Relaxed structures from a DFT study of Zn on Zr's site in HfZrO4 (Cmmm)

They can include metastable forms and reference structures, such as a clean host or a free molecule. Learned potentials proposed many of the starting structures, and made any amorphous part.

A periodic cell (Hf12O48ZnZr11, charge -2), relaxed in r2SCAN:
72
Lattice="6.855 -6.8707 0 -6.855 -6.8707 0 0 0 -9.7154" pbc="T T T"
Hf -3.426 -10.252 -9.693
Hf -0.044 -6.87 -9.714
Hf -3.426 -3.495 -9.691
O -0.016 -12.412 -8.1
Zr 0.001 -10.306 -8.1
O -3.428 -8.992 -8.099
O 3.429 -8.992 -8.1
O 0.019 -8.201 -8.1
Zn -3.446 -6.886 -8.095
Zr 3.428 -6.873 -8.1
O 0.018 -5.542 -8.1
O -3.426 -4.751 -8.1
O 3.431 -4.752 -8.1
Zr 0.001 -3.434 -8.1
O -0.015 -1.33 -8.1
Hf -3.426 -10.254 -6.506
O -1.338 -10.298 -6.478
O 1.342 -10.316 -6.478
Hf -6.809 -6.87 -6.484
Hf -0.043 -6.871 -6.483
O 2.085 -6.871 -6.481
O 4.774 -6.872 -6.482
Hf -3.426 -3.495 -6.507
O -1.339 -3.444 -6.478
O 1.342 -3.43 -6.478
O -4.81 -6.872 -6.433
O -2.039 -6.873 -6.426
O -0.019 -12.412 -4.856
Zr 0.002 -10.306 -4.861
O 3.429 -8.987 -4.867
O 0.025 -8.202 -4.854
Zr -3.424 -6.874 -4.92
Zr 3.43 -6.874 -4.871
O 0.023 -5.54 -4.855
O 3.43 -4.757 -4.867
Zr 0.002 -3.436 -4.861
O -0.018 -1.331 -4.856
O -3.428 -8.995 -4.848
O -3.426 -4.75 -4.848
O -1.342 -10.302 -3.242
O 1.346 -10.313 -3.242
Hf 3.43 -10.286 -3.242
Hf -6.832 -6.872 -3.242
O -4.783 -6.872 -3.242
O -2.068 -6.873 -3.242
Hf -0.018 -6.872 -3.241
O 2.082 -6.87 -3.243
O 4.777 -6.872 -3.242
Hf 3.43 -3.458 -3.241
O -1.342 -3.44 -3.242
O 1.346 -3.432 -3.242
O -0.02 -12.411 -1.629
Zr 0.003 -10.305 -1.622
O -3.427 -8.994 -1.636
O 3.428 -8.986 -1.618
O 0.026 -8.202 -1.63
Zr -3.425 -6.872 -1.563
Zr 3.429 -6.873 -1.613
O 0.024 -5.54 -1.63
O -3.425 -4.75 -1.636
O 3.429 -4.757 -1.617
Zr 0.003 -3.436 -1.622
O -0.02 -1.332 -1.629
O -4.812 -6.872 -0.055
O -2.039 -6.874 -0.06
O -1.339 -10.297 -0.006
O 1.342 -10.316 -0.006
Hf -6.811 -6.87 -0.001
O 2.085 -6.871 -0.002
O 4.773 -6.873 -0.002
O -1.339 -3.444 -0.006
O 1.342 -3.428 -0.005

A periodic cell (Hf12O48ZnZr11), relaxed in r2SCAN:
72
Lattice="6.855 -6.8707 0 -6.855 -6.8707 0 0 0 -9.7154" pbc="T T T"
O 1.327 -10.275 -9.705
Hf 3.41 -10.291 -9.688
O -1.392 -10.24 -9.687
O -4.736 -7.361 -9.703
Hf 0.003 -6.866 -9.705
O 4.782 -6.873 -9.699
O 2.114 -6.828 -9.705
O -1.363 -3.424 -9.709
Hf -0.052 -0.075 -9.687
O -3.98 -8.347 -8.831
O 0.033 -12.43 -8.13
Zr -0.007 -10.312 -8.092
O 3.415 -8.945 -8.068
O 0.04 -8.196 -8.092
Zr 3.419 -6.853 -8.073
O 0.031 -5.548 -8.073
O -3.442 -4.71 -8.112
O 3.419 -4.598 -8.105
Zr -0.008 -3.452 -8.098
O -0.044 -1.343 -8.06
Zn -3.111 -6.653 -8.029
O -1.396 -10.267 -6.489
O 1.324 -10.318 -6.464
Hf -6.774 -6.86 -6.47
Hf 0.014 -6.881 -6.463
O 2.129 -6.827 -6.451
O 4.786 -6.807 -6.485
Hf -3.443 -3.493 -6.488
O -1.353 -3.455 -6.473
O 1.364 -3.404 -6.476
O -4.789 -6.863 -6.413
O -2.002 -6.914 -6.409
Hf 3.405 -3.614 -6.299
O -3.427 -9.034 -4.862
Zr -3.445 -6.893 -4.934
O -3.434 -4.772 -4.853
Zr -0.025 -3.428 -4.855
O -0.013 -12.407 -4.842
Zr -0.013 -10.306 -4.845
O 3.43 -9.016 -4.843
O 0.052 -8.207 -4.842
Zr 3.508 -6.976 -4.845
O 0.046 -5.54 -4.849
O 3.425 -4.816 -4.797
O -0.025 -1.318 -4.834
Hf -3.446 -10.286 -3.198
O -1.355 -10.342 -3.22
O 1.325 -10.318 -3.226
Hf -6.793 -6.859 -3.217
O -4.74 -6.877 -3.222
O -2.037 -6.879 -3.244
Hf 0.041 -6.867 -3.241
O 2.123 -6.88 -3.241
O 4.802 -6.832 -3.206
Hf -3.455 -3.48 -3.226
O -1.374 -3.478 -3.247
O 1.334 -3.422 -3.236
O -3.379 -8.97 -1.693
Zr -0.016 -10.301 -1.6
O 3.431 -8.982 -1.633
O 0.039 -8.201 -1.616
Zr -3.287 -6.858 -1.637
Zr 3.424 -6.893 -1.619
O 0.042 -5.549 -1.636
O -3.49 -4.765 -1.582
O 3.402 -4.731 -1.592
Zr -0.038 -3.452 -1.627
O -0.058 -1.338 -1.639
O 0.106 -12.44 -1.534
O -2.006 -6.762 -0.061
Hf 3.371 -3.397 -0.067
O 1.304 -3.481 -0.027

A periodic cell (Hf12O48ZnZr11, charge +2), relaxed in r2SCAN:
72
Lattice="6.855 -6.8707 0 -6.855 -6.8707 0 0 0 -9.7154" pbc="T T T"
O -0.073 -12.402 -8.163
O 0.072 -1.284 -8.153
Zr -0.034 -10.288 -8.114
O -3.479 -9.115 -8.122
O 3.42 -9.068 -8.113
O -0.178 -8.158 -8.128
Zn -2.447 -7.545 -8.108
Zr 3.299 -6.925 -8.106
O 0.044 -5.543 -8.116
O 3.375 -4.852 -8.124
Zr -0.018 -3.425 -8.115
O -4.208 -6.197 -7.995
O -3.643 -4.827 -8.018
O -4.767 -6.5 -6.696
O -1.385 -10.335 -6.493
O 1.305 -10.255 -6.495
O 2.104 -6.944 -6.455
O 4.759 -6.905 -6.537
Hf 0.038 -6.816 -6.459
Hf 6.759 -6.829 -6.529
O 1.308 -3.475 -6.496
Hf 3.38 -3.498 -6.511
O -1.386 -3.415 -6.502
Hf 3.385 -10.245 -6.4
O -1.995 -6.869 -6.372
Zr -3.42 -6.876 -4.976
O 0.012 -12.426 -4.884
Zr -0.041 -10.285 -4.877
O -3.506 -8.975 -4.929
O 0.038 -8.19 -4.876
Zr 3.509 -6.858 -4.856
O 0.049 -5.523 -4.861
O -3.453 -4.764 -4.867
Zr -0.027 -3.416 -4.876
O 0.112 -1.279 -4.937
O 3.412 -8.987 -4.823
O 3.418 -4.779 -4.843
O -2.041 -6.876 -3.366
O -1.388 -10.275 -3.25
O 1.314 -10.323 -3.253
O -4.707 -6.874 -3.261
Hf 0.079 -6.884 -3.286
O 2.118 -6.897 -3.285
O -1.38 -3.414 -3.252
O 1.313 -3.401 -3.254
Hf 3.384 -3.41 -3.269
Hf -6.762 -6.862 -3.25
O 4.824 -6.913 -3.23
Hf -3.473 -3.484 -3.243
Zr -3.203 -6.902 -1.783
O -0.013 -8.177 -1.657
Zr 3.394 -6.873 -1.684
O -0.005 -5.537 -1.683
O 3.403 -4.783 -1.679
O 0.068 -12.434 -1.595
Zr -0.036 -10.284 -1.636
O -3.489 -8.96 -1.601
O 3.402 -9.02 -1.623
O -3.505 -4.824 -1.603
Zr -0.028 -3.42 -1.639
O 0.078 -1.294 -1.582
Hf 3.38 -10.297 -0.066
O -2.062 -6.832 -0.119
Hf 0 -6.804 -0.06
O -1.386 -10.326 -0.032
O 1.312 -10.272 -0.009
O 2.061 -6.929 -0.047
O 4.697 -6.918 -0.017
Hf 6.613 -6.855 -0.014
O -1.393 -3.463 -0.005
O 1.307 -3.482 -0.028
Hf 3.38 -3.497 -0.017

A periodic cell (Hf12O48ZnZr11, charge +1, atomic moments summing to 0.9 μB), relaxed in r2SCAN:
72
Lattice="6.855 -6.8707 0 -6.855 -6.8707 0 0 0 -9.7154" pbc="T T T"
O 1.339 -10.262 -9.71
Hf 3.42 -10.296 -9.69
O -1.38 -10.238 -9.682
O -4.744 -7.39 -9.693
Hf -0.021 -6.865 -9.691
Hf 6.694 -6.885 -9.674
O -2.072 -6.85 -9.688
O 2.085 -6.83 -9.712
O 4.728 -6.836 -9.699
O -1.349 -3.419 -9.704
O -4.174 -8.314 -8.853
O 0.047 -12.413 -8.127
Zr 0.014 -10.288 -8.087
O 3.417 -8.938 -8.074
O 0.061 -8.184 -8.081
Zr 3.368 -6.863 -8.057
O 0.013 -5.539 -8.073
O -3.451 -4.685 -8.102
O 3.422 -4.609 -8.109
Zr -0.007 -3.437 -8.082
O -0.062 -1.321 -8.078
Zn -3.107 -6.567 -7.991
O -1.384 -10.262 -6.489
O 1.335 -10.302 -6.459
Hf -6.763 -6.857 -6.474
O -4.754 -6.865 -6.496
Hf 0.011 -6.872 -6.452
O 4.792 -6.796 -6.497
Hf -3.436 -3.468 -6.477
O -1.341 -3.441 -6.464
O 1.384 -3.386 -6.484
O -2.011 -6.936 -6.42
O 2.127 -6.816 -6.429
Hf 3.426 -3.638 -6.311
Zr -3.467 -6.903 -4.962
O -3.427 -9.041 -4.88
O -3.429 -4.782 -4.863
O 0.024 -12.41 -4.834
Zr -0.002 -10.297 -4.842
O 3.447 -9.018 -4.828
O 0.061 -8.196 -4.836
Zr 3.549 -6.975 -4.846
O 0.047 -5.527 -4.848
O 3.445 -4.817 -4.787
Zr -0.002 -3.415 -4.848
O 0.007 -1.302 -4.834
O -2.023 -6.884 -3.284
O 2.128 -6.881 -3.254
Hf -3.43 -10.263 -3.225
O -1.343 -10.328 -3.223
O 1.343 -10.315 -3.222
O -4.713 -6.897 -3.203
Hf 0.065 -6.853 -3.246
O 4.818 -6.867 -3.188
Hf -6.773 -6.849 -3.204
Hf -3.438 -3.506 -3.231
O -1.352 -3.458 -3.233
O 1.349 -3.418 -3.223
O -3.359 -8.992 -1.661
Zr -3.206 -6.873 -1.69
Zr 0.005 -10.286 -1.605
O 3.432 -9.002 -1.635
O 0.014 -8.183 -1.616
Zr 3.391 -6.937 -1.634
O -0.004 -5.544 -1.615
O -3.455 -4.796 -1.571
O 3.423 -4.764 -1.631
Zr -0.022 -3.436 -1.615
O 0 -1.32 -1.58
O 0.095 -12.427 -1.532
Hf 3.42 -3.51 -0.122
O 1.351 -3.46 -0.003

A periodic cell (Hf12O48ZnZr11, charge +3, atomic moments summing to 0.9 μB), relaxed in r2SCAN:
72
Lattice="6.855 -6.8707 0 -6.855 -6.8707 0 0 0 -9.7154" pbc="T T T"
O 1.332 -10.298 -9.709
O -0.048 -12.423 -8.166
O 0.088 -1.293 -8.154
Zr -0.032 -10.312 -8.118
O -3.524 -9.097 -8.124
O 3.401 -9.084 -8.111
O -0.196 -8.17 -8.127
Zn -2.3 -7.687 -8.115
Zr 3.276 -6.908 -8.108
O 0.066 -5.547 -8.121
O 3.381 -4.844 -8.123
Zr -0.01 -3.435 -8.119
O -4.279 -6.162 -7.962
O -3.677 -4.962 -7.996
O -4.744 -6.489 -6.706
O -1.389 -10.326 -6.505
O 1.327 -10.295 -6.509
O 2.097 -6.947 -6.453
O 4.744 -6.928 -6.539
Hf 6.718 -6.864 -6.525
Hf 0.045 -6.798 -6.457
O 1.301 -3.49 -6.488
Hf 3.367 -3.486 -6.512
O -1.402 -3.438 -6.516
Hf 3.391 -10.17 -6.358
O -2.012 -6.826 -6.434
O 0.01 -12.436 -4.907
Zr -0.05 -10.297 -4.882
O -3.49 -8.95 -4.938
O 0.016 -8.195 -4.886
Zr -3.332 -6.867 -4.932
O 0.032 -5.535 -4.851
O -3.442 -4.749 -4.878
Zr -0.036 -3.422 -4.875
O 0.095 -1.292 -4.938
O 3.417 -8.966 -4.801
Zr 3.505 -6.821 -4.847
O 3.415 -4.758 -4.842
Hf -3.475 -10.255 -3.269
O 1.31 -10.322 -3.262
Hf -6.745 -6.858 -3.262
O -4.695 -6.857 -3.278
O -2.039 -6.875 -3.318
Hf 0.093 -6.905 -3.278
O 2.123 -6.886 -3.284
O 1.312 -3.4 -3.264
O -1.384 -10.28 -3.25
O 4.824 -6.882 -3.234
Hf -3.478 -3.504 -3.243
O -1.385 -3.424 -3.249
O 3.406 -8.99 -1.659
Zr -3.231 -6.888 -1.741
Zr 3.401 -6.827 -1.687
O 0.002 -5.545 -1.688
O 3.399 -4.759 -1.684
O 0.079 -12.443 -1.589
Zr -0.03 -10.294 -1.636
O -3.501 -8.944 -1.593
O -0.008 -8.185 -1.649
O -3.514 -4.8 -1.588
Zr -0.023 -3.424 -1.648
O 0.091 -1.298 -1.59
Hf 3.395 -10.206 -0.118
O 2.058 -6.938 -0.05
O -2.084 -6.817 -0.084
Hf -0.001 -6.794 -0.068
O -1.385 -10.318 -0.03
O 4.684 -6.934 -0.013
Hf 6.601 -6.875 -0.022
O -1.398 -3.466 -0.005
O 1.305 -3.497 -0.034
Hf 3.373 -3.489 -0.018

A periodic cell (Hf12O48ZnZr11, charge +3, atomic moments summing to 0.9 μB), relaxed in r2SCAN:
72
Lattice="6.855 -6.8707 0 -6.855 -6.8707 0 0 0 -9.7154" pbc="T T T"
O 1.329 -10.301 -9.711
O -0.06 -12.422 -8.165
O 0.083 -1.288 -8.153
Zr -0.033 -10.312 -8.12
O -3.529 -9.099 -8.125
O 3.393 -9.073 -8.113
O -0.191 -8.167 -8.128
Zn -2.285 -7.705 -8.122
Zr 3.269 -6.902 -8.109
O 0.062 -5.545 -8.121
O 3.378 -4.839 -8.123
Zr -0.011 -3.43 -8.119
O -4.328 -6.109 -7.967
O -3.634 -4.96 -7.983
O -4.751 -6.474 -6.704
O -1.39 -10.318 -6.506
O 1.325 -10.3 -6.51
O 4.738 -6.927 -6.541
Hf 6.713 -6.862 -6.52
Hf 0.039 -6.793 -6.455
O 1.299 -3.488 -6.487
Hf 3.366 -3.482 -6.509
O -1.4 -3.427 -6.517
Hf 3.392 -10.166 -6.361
O 2.094 -6.939 -6.449
O -2.015 -6.83 -6.436
O -0.002 -12.432 -4.903
Zr -0.056 -10.295 -4.878
O -3.495 -8.946 -4.939
O 0.015 -8.193 -4.891
Zr -3.341 -6.86 -4.939
O 0.022 -5.529 -4.852
O -3.438 -4.742 -4.877
Zr -0.04 -3.418 -4.872
O 0.088 -1.289 -4.934
O 3.409 -8.964 -4.8
Zr 3.505 -6.817 -4.844
O 3.416 -4.755 -4.842
O -1.388 -10.274 -3.25
O 1.309 -10.325 -3.263
Hf -3.476 -10.248 -3.271
Hf -6.751 -6.856 -3.257
O -2.04 -6.874 -3.331
Hf 0.09 -6.904 -3.282
O 2.117 -6.88 -3.287
O -4.701 -6.848 -3.279
O 1.31 -3.399 -3.264
O 4.822 -6.882 -3.234
Hf -3.479 -3.5 -3.237
O -1.388 -3.42 -3.249
Zr -3.229 -6.886 -1.753
O 3.399 -8.985 -1.653
Zr 3.402 -6.825 -1.691
O -0.007 -5.542 -1.692
O 3.399 -4.756 -1.687
O 0.07 -12.437 -1.588
Zr -0.034 -10.292 -1.639
O -3.505 -8.941 -1.597
O -0.005 -8.182 -1.65
O -3.51 -4.801 -1.589
Zr -0.028 -3.42 -1.65
O 0.083 -1.299 -1.59
Hf 3.393 -10.206 -0.117
O 2.055 -6.926 -0.056
O -2.082 -6.825 -0.093
Hf -0.003 -6.788 -0.072
O -1.388 -10.312 -0.029
O 4.678 -6.931 -0.013
Hf 6.594 -6.874 -0.026
O -1.399 -3.46 -0.003
O 1.302 -3.496 -0.036
Hf 3.371 -3.486 -0.022

A periodic cell (Hf24O96ZnZr23, charge -2), relaxed in r2SCAN:
144
Lattice="-13.71 0 0 -6.855 -6.8707 9.7154 -6.855 6.8707 9.7154" pbc="T T T"
Hf -13.669 0 0.008
Hf -6.899 0 0.009
O -4.771 0 -0.001
Zn -10.295 -0.006 1.624
Zr -3.428 0 1.619
O -15.795 0 3.24
Hf -13.669 0 3.23
Hf -6.898 0 3.23
O -4.771 0 3.24
O -11.67 0 3.274
O -8.894 -0.001 3.278
Zr -10.282 0 4.751
Zr -3.428 0 4.841
Zr -13.712 -3.434 4.856
Zr -6.853 -3.433 4.856
O -10.284 -2.118 4.862
O -3.428 -2.118 4.857
O -13.731 -1.33 4.862
O -6.833 -1.33 4.862
O -13.731 1.329 4.862
O -6.834 1.329 4.862
O -10.283 2.117 4.862
O -3.428 2.117 4.857
Zr -13.712 3.433 4.856
Zr -6.853 3.433 4.856
Hf -17.138 -3.427 6.497
O -15.055 -3.438 6.481
O -12.366 -3.433 6.473
Hf -10.283 -3.444 6.457
O -8.2 -3.432 6.473
O -5.511 -3.439 6.481
O -15.792 0 6.48
Hf -13.702 0 6.471
O -11.635 0 6.468
O -8.93 0 6.467
Hf -6.863 0 6.471
O -4.774 0 6.481
Hf -17.138 3.427 6.497
O -15.055 3.438 6.48
O -12.366 3.432 6.473
Hf -10.283 3.444 6.457
O -8.2 3.433 6.473
O -5.511 3.438 6.481
Zr -10.283 0 8.05
O -13.689 -5.541 8.092
O -6.877 -5.541 8.092
O -17.138 -4.754 8.092
O -10.283 -4.754 8.096
Zr -13.708 -3.438 8.098
Zr -6.857 -3.438 8.098
O -17.138 -2.113 8.101
O -10.283 -2.116 8.091
O -13.708 -1.323 8.097
O -6.857 -1.323 8.097
Zr -17.138 0 8.096
O -13.708 1.323 8.097
O -6.857 1.323 8.097
O -17.137 2.112 8.102
O -10.282 2.116 8.091
Zr -13.708 3.438 8.098
Zr -6.857 3.437 8.098
O -17.138 4.753 8.092
O -10.283 4.753 8.097
O -13.688 5.541 8.092
O -6.876 5.541 8.092
Hf -17.138 -3.49 9.747
O -19.226 -3.435 9.713
O -15.049 -3.435 9.713
O -12.362 -3.427 9.717
Hf -10.283 -3.434 9.712
O -8.204 -3.426 9.716
O -18.489 0 9.72
O -15.786 0 9.72
Hf -13.704 0 9.715
O -11.625 0 9.709
O -8.94 -0.001 9.709
Hf -6.861 0 9.715
O -19.226 3.434 9.713
O -15.049 3.435 9.713
O -12.362 3.426 9.717
Hf -10.283 3.433 9.712
O -8.204 3.426 9.717
Hf -17.138 3.489 9.747
O -8.94 6.87 9.714
O -20.59 -5.541 11.335
O -13.686 -5.541 11.335
O -10.283 -4.752 11.335
O -17.138 -4.746 11.334
Zr -20.561 -3.44 11.335
Zr -13.715 -3.441 11.335
O -17.138 -2.113 11.335
O -10.283 -2.11 11.335
O -20.572 -1.323 11.335
O -13.704 -1.323 11.335
Zr -17.137 0 11.334
Zr -10.283 0 11.335
O -20.572 1.322 11.335
O -13.704 1.322 11.335
O -17.137 2.113 11.335
O -10.282 2.109 11.335
Zr -20.561 3.44 11.335
Zr -13.715 3.44 11.335
O -17.139 4.746 11.335
O -10.283 4.751 11.335
O -20.59 5.54 11.335
O -13.685 5.54 11.335
Hf -17.138 -3.491 12.922
O -18.489 0 12.95
O -15.786 0 12.95
Hf -17.138 3.489 12.922
O -21.914 -3.426 12.952
O -19.226 -3.435 12.956
O -15.05 -3.435 12.956
O -12.361 -3.427 12.952
Hf -10.283 -3.434 12.957
O -22.65 0 12.961
Hf -20.571 0 12.955
Hf -13.704 0 12.955
O -11.625 0 12.961
O -21.914 3.426 12.952
O -19.226 3.434 12.956
O -15.049 3.435 12.956
O -12.361 3.426 12.952
Hf -10.283 3.433 12.957
O -23.993 -2.116 14.578
O -17.138 -2.113 14.568
O -20.567 -1.323 14.573
O -13.708 -1.323 14.572
Zr -23.993 0 14.621
Zr -17.137 -0.001 14.574
O -20.568 1.323 14.573
O -13.708 1.323 14.572
O -23.993 2.116 14.578
O -17.137 2.112 14.567
O -22.64 -0.001 16.203
Hf -20.574 0 16.2
O -18.483 0 16.189
O -15.792 0 16.189
Hf -13.701 0 16.199
O -11.635 0 16.202
Zr -17.138 0 17.829
Zr -23.992 0 17.921
O -25.381 0 19.396
O -22.605 -0.001 19.394

A periodic cell (Hf24O96ZnZr23), relaxed in r2SCAN:
144
Lattice="-13.71 0 0 -6.855 -6.8707 9.7154 -6.855 6.8707 9.7154" pbc="T T T"
Zr -3.42 -0.018 1.642
Zn -9.969 0.225 1.68
O -15.773 -0.002 3.231
Hf -13.626 -0.004 3.232
Hf -6.843 -0.006 3.236
O -4.743 -0.023 3.243
O -8.863 -0.056 3.284
O -11.636 -0.01 3.286
Zr -17.099 -0.014 4.847
Zr -10.289 -0.024 4.763
O -10.28 2.1 4.842
O -3.424 2.101 4.822
Zr -6.849 3.426 4.844
Zr -13.727 -3.423 4.858
Zr -6.856 -3.429 4.859
O -10.276 -2.163 4.869
O -17.125 -2.128 4.862
O -13.727 -1.327 4.868
O -6.818 -1.337 4.864
O -13.71 1.326 4.856
O -6.826 1.32 4.858
Zr -13.706 3.426 4.851
Hf -17.147 3.427 6.421
O -8.218 3.411 6.445
O -15.054 -3.456 6.483
O -8.193 -3.46 6.496
Hf -17.138 -3.447 6.482
O -12.352 -3.422 6.468
O -5.507 -3.446 6.465
O -15.78 0.017 6.487
Hf -13.69 0.011 6.474
O -11.62 -0.012 6.473
O -8.923 -0.027 6.474
Hf -6.854 -0.01 6.469
O -4.757 0.008 6.473
O -15.058 3.422 6.456
O -12.372 3.434 6.485
Hf -10.294 3.397 6.468
O -5.519 3.432 6.472
Hf -10.275 -3.404 6.555
O -17.085 4.763 7.977
O -13.641 -5.535 8.069
O -17.184 -4.768 8.116
O -10.273 -4.767 8.111
Zr -6.825 -3.455 8.104
Zr -13.69 -3.429 8.094
O -17.127 -2.103 8.081
O -10.274 -2.114 8.127
O -13.706 -1.313 8.097
O -6.826 -1.343 8.096
Zr -17.135 -0.009 8.08
Zr -10.267 0.01 8.058
O -13.717 1.34 8.101
O -6.871 1.302 8.09
O -17.155 2.139 8.079
O -10.28 2.108 8.097
Zr -6.901 3.408 8.073
Zr -13.741 3.453 8.089
O -10.277 4.745 8.083
O -6.899 5.519 8.066
O -13.695 5.558 8.082
O -6.731 -5.591 8.158
Hf -17.192 3.475 9.597
O -15.709 -6.754 9.655
Hf -13.691 -6.85 9.713
Hf -10.271 -3.451 9.74
O -8.186 -3.457 9.709
O -19.204 -3.402 9.717
Hf -17.123 -3.422 9.729
O -15.042 -3.425 9.701
O -12.351 -3.43 9.717
O -18.472 0.039 9.718
O -15.79 0.045 9.717
Hf -13.695 0.01 9.712
O -11.62 0.007 9.708
O -8.925 -0.005 9.708
Hf -6.852 -0.02 9.71
O -19.26 3.375 9.668
O -12.387 3.432 9.707
Hf -10.301 3.436 9.714
O -8.219 3.429 9.72
O -15.105 3.519 9.733
O -18.435 6.375 9.73
O -8.916 6.831 9.713
Hf -6.901 6.786 9.733
O -17.681 5.391 10.582
O -20.515 -5.577 11.29
O -13.672 -5.539 11.344
O -10.27 -4.771 11.332
O -17.137 -4.707 11.309
Zr -20.546 -3.458 11.33
Zr -13.706 -3.431 11.329
O -17.128 -2.06 11.341
O -10.269 -2.114 11.329
O -20.545 -1.334 11.335
O -13.71 -1.311 11.334
Zr -17.133 0.042 11.322
Zr -10.268 0.002 11.315
O -20.558 1.311 11.332
O -13.713 1.339 11.333
O -10.289 2.11 11.33
O -17.145 2.29 11.317
Zr -20.564 3.413 11.321
Zr -13.725 3.452 11.327
O -10.29 4.745 11.335
O -13.678 5.555 11.319
O -20.599 5.513 11.352
Hf -17.135 -3.478 12.923
O -21.9 -3.446 12.939
O -15.051 -3.432 12.947
O -12.356 -3.426 12.943
Hf -10.273 -3.442 12.938
O -22.635 0.004 12.95
O -11.618 0.008 12.945
O -15.783 0.064 12.943
O -21.909 3.408 12.948
O -19.196 3.463 12.949
O -15.103 3.488 12.939
O -19.213 -3.439 12.951
Hf -20.558 -0.007 12.951
Hf -13.692 0.009 12.951
O -18.457 0.061 12.957
O -12.378 3.428 12.951
Hf -10.286 3.425 12.953
Hf -17.155 3.262 13.142
O -10.276 -2.113 14.544
O -17.132 -2.135 14.568
O -20.538 -1.324 14.565
O -13.701 -1.318 14.569
Zr -17.093 -0.095 14.579
Zr -10.287 0 14.568
O -20.539 1.329 14.563
O -13.701 1.328 14.574
O -10.282 2.107 14.573
O -17.13 2.062 14.652
O -22.608 0.012 16.175
Hf -20.518 0.01 16.18
O -18.45 -0.026 16.18
O -15.761 0.01 16.196
Hf -13.655 -0.007 16.199
O -11.593 -0.003 16.198
Zr -23.845 -0.002 17.82
Zr -17.128 -0.018 17.808
O -18.447 0.001 19.424

A periodic cell (Hf24O96ZnZr23, charge +2), relaxed in r2SCAN:
144
Lattice="-13.71 0 0 -6.855 -6.8707 9.7154 -6.855 6.8707 9.7154" pbc="T T T"
Zn -9.289 -0.655 1.636
Zr -3.52 0.017 1.644
O -11.054 0.674 1.779
O -11.594 0.392 3.086
O -15.795 0.012 3.214
Hf -13.789 0.05 3.217
O -4.748 -0.018 3.269
Hf -6.803 0.053 3.283
O -8.833 0.01 3.369
O -10.32 -2.095 4.817
O -13.603 -1.283 4.794
O -13.698 1.335 4.846
Zr -13.699 -3.418 4.855
Zr -6.845 -3.418 4.857
O -17.128 -2.117 4.871
O -6.795 -1.314 4.877
Zr -17.104 0 4.897
Zr -10.188 0.015 4.855
O -6.802 1.344 4.891
O -17.126 2.114 4.867
O -10.263 2.13 4.897
Hf -17.142 -3.461 6.452
O -15.057 -3.43 6.471
O -12.361 -3.415 6.478
Hf -10.281 -3.402 6.473
O -8.195 -3.426 6.478
O -5.502 -3.445 6.484
O -15.749 -0.031 6.472
Hf -13.652 0.014 6.47
O -11.592 0.017 6.464
O -8.91 0.009 6.456
Hf -6.813 0 6.491
O -4.733 -0.012 6.492
Hf -17.137 3.441 6.475
O -12.358 3.448 6.479
Hf -10.276 3.438 6.525
O -15.058 3.469 6.492
O -8.188 3.475 6.497
O -5.5 3.46 6.483
O -13.682 -5.533 8.056
O -17.183 -4.817 8.112
O -10.285 -4.748 8.087
Zr -13.707 -3.412 8.095
Zr -6.855 -3.417 8.099
O -17.123 -2.151 8.105
O -10.272 -2.097 8.093
O -13.691 -1.312 8.089
O -6.835 -1.316 8.101
Zr -17.089 -0.003 8.103
Zr -10.272 0.01 8.087
O -13.686 1.332 8.086
O -6.83 1.336 8.097
O -17.116 2.09 8.067
O -10.265 2.125 8.119
Zr -6.836 3.442 8.104
Zr -13.698 3.453 8.102
O -17.166 4.776 8.14
O -10.285 4.782 8.113
O -13.685 5.574 8.076
O -6.767 -5.556 8.157
O -6.743 5.584 8.165
Hf -7.085 -6.852 9.73
Hf -13.685 -6.81 9.683
O -15.07 -3.495 9.724
O -19.216 -3.424 9.72
Hf -17.149 -3.433 9.658
O -12.368 -3.423 9.712
Hf -10.285 -3.418 9.712
O -8.201 -3.43 9.712
Hf -20.539 0.018 9.712
O -18.454 -0.034 9.707
O -15.768 -0.028 9.721
Hf -13.684 0.012 9.713
O -11.605 0.008 9.708
O -8.908 0.008 9.693
O -19.208 3.393 9.718
Hf -17.137 3.362 9.725
O -15.053 3.431 9.709
O -12.359 3.471 9.73
Hf -10.274 3.454 9.733
O -8.188 3.492 9.723
O -8.999 6.866 9.718
O -20.608 -5.524 11.292
O -13.651 -5.54 11.343
O -10.293 -4.757 11.329
Zr -20.563 -3.398 11.34
Zr -13.71 -3.42 11.34
O -17.101 -2.208 11.338
O -10.269 -2.107 11.334
O -20.552 -1.303 11.33
O -13.694 -1.315 11.332
Zr -17.13 -0.058 11.329
Zr -10.232 0.006 11.296
O -20.548 1.34 11.33
O -13.701 1.332 11.334
O -17.127 2.037 11.339
O -10.26 2.124 11.336
Zr -20.542 3.447 11.335
Zr -13.708 3.432 11.337
O -17.158 4.633 11.327
O -10.283 4.783 11.342
O -20.463 5.597 11.309
O -13.857 5.582 11.331
O -17.331 -4.844 11.442
O -22.626 0.006 12.948
Hf -20.536 0.02 12.948
O -15.76 -0.029 12.941
O -11.61 0.004 12.912
Hf -17.143 3.385 12.947
Hf -10.273 3.448 12.948
O -21.899 3.485 12.947
O -12.357 3.464 12.943
O -21.911 -3.437 12.953
O -19.226 -3.395 12.974
O -15.064 -3.449 12.961
O -12.364 -3.426 12.96
Hf -10.282 -3.431 12.951
O -18.444 -0.029 12.968
Hf -13.688 0.009 12.95
O -19.214 3.401 12.955
O -15.053 3.433 12.964
Hf -17.149 -3.381 13.06
Zr -10.314 -0.006 14.5
Zr -20.574 -3.414 14.582
Zr -13.705 -3.414 14.583
O -23.988 -2.108 14.569
O -17.119 -2.095 14.615
O -20.546 -1.308 14.56
O -13.672 -1.303 14.587
Zr -17.052 0.027 14.559
O -20.534 1.342 14.561
O -13.672 1.324 14.585
O -17.111 2.106 14.601
O -10.277 2.107 14.558
O -22.582 0 16.119
Hf -20.479 0.006 16.157
O -18.442 0.004 16.155
O -15.741 0.002 16.232
Hf -13.636 0.012 16.206
O -11.563 -0.003 16.204
Zr -23.755 -0.03 17.674
Zr -17.174 0.018 17.767
O -22.608 0.045 19.337
O -18.486 -0.001 19.422
